Relaxed structures: LiAgTe

Films of LiAgTe with (110) faces were cut to different thicknesses. Each has the bulk's composition, and bare surfaces. The in-plane lattice was held at the bulk's, and all atoms relaxed.

The (110) surface of LiAgTe (F-43m), 4.6 Å film, relaxed in PBEsol (VASP):
6
Lattice="6.5017 0 0 0 4.5974 0 0 0 15.2986" pbc="T T F"
Te 3.132 2.299 6.294
Li 4.707 0 6.705
Ag 1.913 0 7.192
Ag 5.164 2.299 8.106
Li 1.456 2.299 8.593
Te 6.383 0 9.005

The (110) surface of LiAgTe (F-43m), 6.9 Å film, relaxed in PBEsol (VASP):
9
Lattice="6.5017 0 0 0 4.5974 0 0 0 17.5972" pbc="T T F"
Te 3.212 2.299 6.295
Li 4.79 0 6.558
Ag 2.115 0 7.29
Te 6.321 0 8.799
Li 1.509 2.299 8.799
Ag 4.443 2.299 8.799
Ag 2.115 0 10.307
Li 4.79 0 11.039
Te 3.212 2.299 11.302

The (110) surface of LiAgTe (F-43m), 9.2 Å film, relaxed in PBEsol (VASP):
12
Lattice="6.5017 0 0 0 4.5974 0 0 0 19.8958" pbc="T T F"
Te 3.214 2.299 6.276
Li 4.763 0 6.696
Ag 2.013 0 7.127
Ag 4.744 2.299 8.602
Li 1.592 2.299 8.686
Te 6.43 0 8.878
Te 3.179 2.299 11.018
Li 4.842 0 11.209
Ag 1.493 0 11.293
Ag 5.264 2.299 12.769
Li 1.512 2.299 13.2
Te 6.465 0 13.62

The (110) surface of LiAgTe (F-43m), 11.5 Å film, relaxed in PBEsol (VASP):
15
Lattice="6.5017 0 0 0 4.5974 0 0 0 22.1945" pbc="T T F"
Te 3.23 2.299 6.298
Li 4.773 0 6.661
Ag 2.035 0 7.134
Ag 4.718 2.299 8.655
Te 6.424 0 8.834
Li 1.621 2.299 8.765
Ag 1.61 0 11.097
Li 4.815 0 11.097
Te 3.237 2.299 11.097
Te 6.424 0 13.361
Li 1.621 2.299 13.429
Ag 4.718 2.299 13.539
Ag 2.035 0 15.06
Li 4.773 0 15.534
Te 3.23 2.299 15.897
